Relaxed structures: Al4C3

Films of Al4C3 with (11-20) faces were cut to different thicknesses. Each has the bulk's composition, and bare surfaces. The in-plane lattice was held at the bulk's, and all atoms relaxed.

Al4C3 (R-3m), relaxed in LDA:
{"group": "R-3m", "cell": {"a": 3.312, "c": 24.772}, "sites": [["Al", "6c", 0, 0, 0.13], ["Al", "6c", 0, 0, 0.2935], ["C", "3a", 0, 0, 0], ["C", "6c", 0, 0, 0.2167]]}

The (11-20) surface of Al4C3 (R-3m), 5.0 Å film, relaxed in LDA:
21
Lattice="8.4757 0 0 -1.2941 5.5884 0 0 0 16.3119" pbc="T T F"
C 2.605 1.631 6.415
C 4.577 3.957 6.415
Al 4.543 2.013 6.525
Al 2.639 3.576 6.525
Al 0.714 1.432 6.595
Al 6.467 4.157 6.595
C -0.647 2.794 6.651
C 0 0 8.156
Al 3.046 0.747 8.156
C 5.188 1.164 8.156
Al 7.062 1.663 8.156
Al 0.12 3.925 8.156
C 1.994 4.424 8.156
Al 4.135 4.841 8.156
Al 0.714 1.432 9.717
C -0.647 2.794 9.661
Al 6.467 4.157 9.717
Al 4.543 2.013 9.787
Al 2.639 3.576 9.787
C 2.605 1.631 9.897
C 4.577 3.957 9.897

The (11-20) surface of Al4C3 (R-3m), 6.6 Å film, relaxed in LDA:
28
Lattice="8.4757 0 0 -1.2941 5.5884 0 0 0 17.9679" pbc="T T F"
C 2.608 1.629 6.428
C 4.574 3.959 6.428
Al 4.549 2.022 6.507
Al 2.633 3.566 6.507
Al 0.727 1.416 6.659
Al 6.455 4.172 6.659
C -0.647 2.794 6.769
C 0 0 8.058
Al 3.115 0.75 8.149
C 5.208 1.175 8.117
Al 7.077 1.614 8.148
Al 0.104 3.975 8.148
C 1.974 4.413 8.117
Al 4.067 4.839 8.149
Al 0.751 1.181 9.82
Al 4.714 2.045 9.819
Al 2.468 3.544 9.819
Al 6.43 4.408 9.82
C 2.621 1.619 9.851
C -0.647 2.794 9.91
C 4.561 3.969 9.851
C 0 0 11.199
Al 7.102 1.378 11.309
Al 0.079 4.21 11.309
Al 3.28 0.772 11.461
C 5.221 1.165 11.54
C 1.961 4.424 11.54
Al 3.902 4.817 11.461

The (11-20) surface of Al4C3 (R-3m), 8.3 Å film, relaxed in LDA:
35
Lattice="8.4757 0 0 -1.2941 5.5884 0 0 0 19.6238" pbc="T T F"
C 2.606 1.627 6.407
C 4.575 3.962 6.407
Al 4.547 2.021 6.497
Al 2.635 3.567 6.497
Al 0.728 1.429 6.656
C -0.647 2.794 6.736
Al 6.454 4.16 6.656
C 0 0 8.146
Al 3.097 0.739 8.129
C 5.199 1.183 8.116
C 1.982 4.405 8.116
Al 4.084 4.849 8.129
Al 7.064 1.655 8.161
Al 0.118 3.933 8.161
Al 0.705 1.183 9.812
C 2.582 1.595 9.812
Al 4.666 2.042 9.812
C -0.647 2.794 9.812
Al 2.516 3.546 9.812
C 4.599 3.994 9.812
Al 6.477 4.406 9.812
C 0 0 11.478
Al 3.097 0.739 11.495
C 5.199 1.183 11.508
Al 7.064 1.655 11.463
Al 0.118 3.933 11.463
C 1.982 4.405 11.508
Al 4.084 4.849 11.495
C -0.647 2.794 12.888
Al 0.728 1.429 12.968
Al 6.454 4.16 12.968
Al 4.547 2.021 13.127
Al 2.635 3.567 13.127
C 2.606 1.627 13.216
C 4.575 3.962 13.216
